Relaxed structures: Nb2CO

In Nb2CO at 15 GPa, every Nb atom was replaced by Sb, Ta or W. Each began in the structure of Nb2CO, and the atoms and the lattice relaxed at 15 GPa within its symmetry.

Nb2CO (P-6m2), at 15 GPa, relaxed in PBEsol (VASP):
{"group": "P-6m2", "cell": {"a": 2.912, "c": 5.74}, "sites": [["C", "1f", "2/3", "1/3", 0.5], ["Nb", "2g", 0, 0, 0.2564], ["O", "1e", "2/3", "1/3", 0]]}

Sb2CO (P-6m2), at 15 GPa, relaxed in PBEsol (VASP):
{"group": "P-6m2", "cell": {"a": 3.165, "c": 6.309}, "sites": [["C", "1f", "2/3", "1/3", 0.5], ["O", "1e", "2/3", "1/3", 0], ["Sb", "2g", 0, 0, 0.2631]]}

Ta2CO (P-6m2), at 15 GPa, relaxed in PBEsol (VASP):
{"group": "P-6m2", "cell": {"a": 2.911, "c": 5.777}, "sites": [["C", "1f", "2/3", "1/3", 0.5], ["O", "1e", "2/3", "1/3", 0], ["Ta", "2g", 0, 0, 0.2583]]}

W2CO (P-6m2), at 15 GPa, relaxed in PBEsol (VASP):
{"group": "P-6m2", "cell": {"a": 2.831, "c": 5.895}, "sites": [["C", "1f", "2/3", "1/3", 0.5], ["O", "1e", "2/3", "1/3", 0], ["W", "2g", 0, 0, 0.271]]}
